Relaxed structures: Ba2MnWO6

Superlattices of Ba2MnWO6 and Sr2MnWO6 were built with (111) interfaces. Each has n planes of Ba and then n of Sr, and n was varied. Each stands free: its atoms and lattice relaxed, so the two kinds of layer share one in-plane lattice. The two pure crystals are given unstrained, in the same structure.

BaSrMnWO6 (F-43m), 1 + 1 superlattice, spin-polarized, unstable to distortion according to a learned potential, relaxed in PBEsol (VASP):
{"group": "F-43m", "cell": {"a": 8.071}, "sites": [["Ba", "4c", 0.25, 0.25, 0.25], ["Mn", "4b", 0, 0, 0.5], ["O", "24f", 0, 0, 0.2394], ["Sr", "4d", 0.25, 0.25, 0.75], ["W", "4a", 0, 0, 0]]}

Sr2MnWO6 (Fm-3m), spin-polarized, unstable to distortion according to a learned potential, relaxed in PBEsol (VASP):
{"group": "Fm-3m", "cell": {"a": 7.86}, "sites": [["Mn", "4b", 0, 0, 0.5], ["O", "24e", 0, 0, 0.2468], ["Sr", "8c", 0.25, 0.25, 0.25], ["W", "4a", 0, 0, 0]]}
